Relaxed structures: Cd4Al6O12Te

One point defect at a time was put into Cd4Al6O12Te: Cd vacancy; Al-on-Cd antisite; Cd interstitial. The perfect cell has 46 atoms. Its lattice was held, and the atoms relaxed.

Cd4Al6O12Te (I-43m), relaxed in r2SCAN+rVV10:
{"group": "I-43m", "cell": {"a": 8.953}, "sites": [["Al", "12d", 0, 0.25, 0.5], ["Cd", "8c", 0.1795, 0.1795, 0.8205], ["O", "24g", 0.0798, 0.3564, 0.3564], ["Te", "2a", 0, 0, 0]]}

A neutral Cd vacancy in Cd4Al6O12Te (I-43m), 46-atom cell, spin-polarized, relaxed in r2SCAN:
{"group": "R3m", "cell": {"a": 12.694, "c": 15.547}, "sites": [["Al", "18c", 0.0017, 0.2512, 0.2493], ["Al", "18c", 0.085, 0.4171, 0.4181], ["Cd", "3a", 0, 0, 0.6773], ["Cd", "9b", 0.2096, 0.4193, 0.6093], ["Cd", "9b", 0.2125, 0.4251, 0.1031], ["O", "9b", 0.0354, 0.5177, 0.8789], ["O", "9b", 0.0441, 0.5221, 0.381], ["O", "9b", 0.1817, 0.0909, 0.7375], ["O", "9b", 0.1986, 0.0993, 0.2324], ["O", "18c", 0.0507, 0.3835, 0.0263], ["O", "18c", 0.0546, 0.3802, 0.5273], ["Te", "3a", 0, 0, 0.4979], ["Te", "3a", 0, 0, 0.9941]]}

A neutral Cd vacancy in Cd4Al6O12Te (I-43m), 46-atom cell, spin-polarized, relaxed in PBEsol:
{"group": "R3m", "cell": {"a": 12.682, "c": 15.533}, "sites": [["Al", "18c", 0.0013, 0.2509, 0.2492], ["Al", "18c", 0.0851, 0.4171, 0.418], ["Cd", "3a", 0, 0, 0.6753], ["Cd", "9b", 0.2117, 0.4234, 0.6101], ["Cd", "9b", 0.2134, 0.4268, 0.1037], ["O", "9b", 0.0336, 0.5168, 0.8785], ["O", "9b", 0.0419, 0.5209, 0.3803], ["O", "9b", 0.1803, 0.0902, 0.7359], ["O", "9b", 0.1972, 0.0986, 0.2307], ["O", "18c", 0.0526, 0.3851, 0.0272], ["O", "18c", 0.0564, 0.3814, 0.5282], ["Te", "3a", 0, 0, 0.4972], ["Te", "3a", 0, 0, 0.9961]]}

A neutral Cd vacancy in Cd4Al6O12Te (I-43m), 46-atom cell, spin-polarized, relaxed in r2SCAN+rVV10 (doubtful):
{"group": "R3m", "cell": {"a": 12.662, "c": 15.508}, "sites": [["Al", "18c", 0.0016, 0.251, 0.2492], ["Al", "18c", 0.085, 0.4171, 0.4179], ["Cd", "3a", 0, 0, 0.6767], ["Cd", "9b", 0.2106, 0.4212, 0.6095], ["Cd", "9b", 0.213, 0.426, 0.1034], ["O", "9b", 0.0346, 0.5173, 0.8789], ["O", "9b", 0.0438, 0.5219, 0.3805], ["O", "9b", 0.1814, 0.0907, 0.7372], ["O", "9b", 0.197, 0.0985, 0.2314], ["O", "18c", 0.0513, 0.3838, 0.0264], ["O", "18c", 0.055, 0.3809, 0.5275], ["Te", "3a", 0, 0, 0.4977], ["Te", "3a", 0, 0, 0.9985]]}

A neutral Al-on-Cd antisite in Cd4Al6O12Te (I-43m), 46-atom cell, relaxed in r2SCAN:
{"group": "R3m", "cell": {"a": 12.694, "c": 15.547}, "sites": [["Al", "3a", 0, 0, 0.2032], ["Al", "18c", 0.0024, 0.2533, 0.7469], ["Al", "18c", 0.0878, 0.421, 0.9163], ["Cd", "3a", 0, 0, 0.6891], ["Cd", "9b", 0.2149, 0.4299, 0.11], ["Cd", "9b", 0.2175, 0.435, 0.6013], ["O", "9b", 0.0438, 0.5219, 0.3702], ["O", "9b", 0.0447, 0.5223, 0.8771], ["O", "9b", 0.1578, 0.0789, 0.2376], ["O", "9b", 0.1906, 0.0953, 0.7371], ["O", "18c", 0.0105, 0.2864, 0.8576], ["O", "18c", 0.0575, 0.3859, 0.0255], ["Te", "3a", 0, 0, 0.0235], ["Te", "3a", 0, 0, 0.5066]]}

A neutral Al-on-Cd antisite in Cd4Al6O12Te (I-43m), 46-atom cell, relaxed in PBEsol:
{"group": "R3m", "cell": {"a": 12.682, "c": 15.533}, "sites": [["Al", "3a", 0, 0, 0.2011], ["Al", "18c", 0.0022, 0.2529, 0.7472], ["Al", "18c", 0.0873, 0.4206, 0.9163], ["Cd", "3a", 0, 0, 0.6867], ["Cd", "9b", 0.216, 0.4319, 0.11], ["Cd", "9b", 0.2182, 0.4365, 0.6027], ["O", "9b", 0.0416, 0.5208, 0.3706], ["O", "9b", 0.0435, 0.5217, 0.876], ["O", "9b", 0.1582, 0.0791, 0.2363], ["O", "9b", 0.1886, 0.0943, 0.7355], ["O", "18c", 0.0089, 0.284, 0.8588], ["O", "18c", 0.0587, 0.3875, 0.0264], ["Te", "3a", 0, 0, 0.0211], ["Te", "3a", 0, 0, 0.5061]]}

A neutral Al-on-Cd antisite in Cd4Al6O12Te (I-43m), 46-atom cell, relaxed in r2SCAN+rVV10:
{"group": "R3m", "cell": {"a": 12.662, "c": 15.508}, "sites": [["Al", "3a", 0, 0, 0.2029], ["Al", "18c", 0.0026, 0.2534, 0.7468], ["Al", "18c", 0.0878, 0.4209, 0.9164], ["Cd", "3a", 0, 0, 0.6894], ["Cd", "9b", 0.2153, 0.4307, 0.1103], ["Cd", "9b", 0.2179, 0.4359, 0.6011], ["O", "9b", 0.0435, 0.5217, 0.3696], ["O", "9b", 0.0444, 0.5222, 0.877], ["O", "9b", 0.1578, 0.0789, 0.2376], ["O", "9b", 0.1905, 0.0953, 0.7369], ["O", "18c", 0.0106, 0.2859, 0.8577], ["O", "18c", 0.058, 0.386, 0.0257], ["Te", "3a", 0, 0, 0.0237], ["Te", "3a", 0, 0, 0.5073]]}

A neutral Cd interstitial in Cd4Al6O12Te (I-43m), 46-atom cell, relaxed in r2SCAN:
47
Lattice="0 -8.9762 0 0 0 8.9762 -8.9762 0 0" pbc="T T T"
Al -4.503 -6.7 0
Al -6.732 -4.471 0
Al -2.249 -4.506 0.024
Al -4.538 -2.217 0.023
O -3.227 -3.195 0.679
O -5.679 -5.647 0.78
O -3.795 -7.687 1.257
O -1.299 -5.216 1.323
O -7.719 -3.763 1.257
O -5.248 -1.267 1.323
Cd -7.528 -7.494 1.449
Cd -1.62 -7.432 1.512
Cd -7.463 -1.588 1.513
Al -4.503 -8.944 2.244
Al 0 -4.471 2.244
Cd -2.837 -2.804 2.817
Cd -5.912 -5.879 3.064
O -0.698 -3.149 3.144
O -3.182 -0.665 3.144
O -5.68 -8.163 3.296
O -8.196 -5.647 3.297
O -1.299 -7.621 3.728
O -7.653 -1.267 3.728
Al -2.25 -8.92 4.438
Al -8.953 -2.217 4.438
Al -6.732 -8.944 4.473
Al 0 -6.7 4.473
Te -4.339 -4.306 4.637
O -1.297 -1.265 5.077
O -7.72 -7.687 5.182
O -3.227 -8.264 5.749
O -8.297 -3.195 5.749
O -0.698 -5.799 5.795
O -5.832 -0.665 5.794
Cd -2.837 -6.127 6.139
Cd -6.16 -2.804 6.14
Al -4.538 -8.92 6.727
Al -8.953 -4.506 6.727
Cd -1.877 -1.845 7.1
Cd -7.464 -7.432 7.357
O -5.248 -7.621 7.677
O -7.653 -5.216 7.677
O -1.297 -3.867 7.68
O -3.899 -1.265 7.679
O -3.182 -5.799 8.278
O -5.832 -3.149 8.279
Te -0.303 -0.274 8.673

A neutral Cd interstitial in Cd4Al6O12Te (I-43m), 46-atom cell, relaxed in PBEsol:
47
Lattice="0 -8.9678 0 0 0 8.9678 -8.9678 0 0" pbc="T T T"
Al -4.501 -6.699 -0.001
Al -6.731 -4.468 -0.001
Al -2.251 -4.5 0.02
Al -4.533 -2.219 0.02
O -3.226 -3.194 0.703
O -5.677 -5.644 0.798
O -3.763 -7.685 1.251
O -1.293 -5.232 1.31
O -7.717 -3.731 1.251
O -5.264 -1.261 1.31
Cd -7.511 -7.479 1.457
Cd -1.6 -7.43 1.506
Cd -7.462 -1.568 1.506
Al -4.501 -8.936 2.237
Al -0.001 -4.468 2.237
Cd -2.852 -2.819 2.833
Cd -5.9 -5.867 3.068
O -0.722 -3.159 3.15
O -3.192 -0.69 3.15
O -5.677 -8.137 3.291
O -8.17 -5.644 3.291
O -1.293 -7.625 3.704
O -7.658 -1.261 3.704
Al -2.251 -8.916 4.435
Al -8.948 -2.219 4.435
Al -6.731 -8.936 4.467
Al -0.001 -6.699 4.467
Te -4.342 -4.309 4.626
O -1.296 -1.263 5.098
O -7.717 -7.685 5.205
O -3.226 -8.233 5.742
O -8.265 -3.194 5.742
O -0.722 -5.785 5.776
O -5.818 -0.69 5.776
Cd -2.852 -6.103 6.116
Cd -6.135 -2.819 6.116
Al -4.532 -8.916 6.717
Al -8.948 -4.5 6.717
Cd -1.84 -1.808 7.128
Cd -7.462 -7.43 7.368
O -5.264 -7.625 7.675
O -7.658 -5.232 7.675
O -1.296 -3.838 7.672
O -3.87 -1.263 7.672
O -3.192 -5.785 8.246
O -5.818 -3.159 8.246
Te -0.278 -0.245 8.69

A neutral Cd interstitial in Cd4Al6O12Te (I-43m), 46-atom cell, relaxed in r2SCAN+rVV10:
47
Lattice="0 -8.9535 0 0 0 8.9535 -8.9535 0 0" pbc="T T T"
Al -4.495 -6.682 0.002
Al -6.714 -4.463 0.002
Al -2.242 -4.496 0.029
Al -4.529 -2.21 0.029
O -3.216 -3.184 0.682
O -5.667 -5.634 0.795
O -3.78 -7.671 1.25
O -1.297 -5.213 1.326
O -7.703 -3.748 1.25
O -5.246 -1.264 1.325
Cd -7.507 -7.474 1.447
Cd -1.607 -7.427 1.495
Cd -7.458 -1.575 1.495
Al -4.495 -8.919 2.239
Al -8.951 -4.463 2.239
Cd -2.828 -2.796 2.813
Cd -5.885 -5.853 3.069
O -0.697 -3.145 3.139
O -3.177 -0.665 3.139
O -5.667 -8.126 3.287
O -8.158 -5.634 3.287
O -1.297 -7.596 3.708
O -7.628 -1.264 3.708
Al -2.243 -8.892 4.425
Al -8.924 -2.21 4.425
Al -6.715 -8.919 4.458
Al -8.951 -6.682 4.458
Te -4.317 -4.284 4.637
O -1.289 -1.256 5.061
O -7.703 -7.671 5.173
O -3.217 -8.238 5.737
O -8.271 -3.184 5.738
O -0.697 -5.783 5.776
O -5.815 -0.665 5.776
Cd -2.828 -6.108 6.125
Cd -6.141 -2.796 6.125
Al -4.529 -8.892 6.711
Al -8.924 -4.496 6.711
Cd -1.89 -1.858 7.064
Cd -7.459 -7.427 7.346
O -5.246 -7.596 7.657
O -7.628 -5.213 7.657
O -1.289 -3.86 7.665
O -3.892 -1.256 7.665
O -3.177 -5.783 8.257
O -5.815 -3.145 8.257
Te -0.319 -0.288 8.635
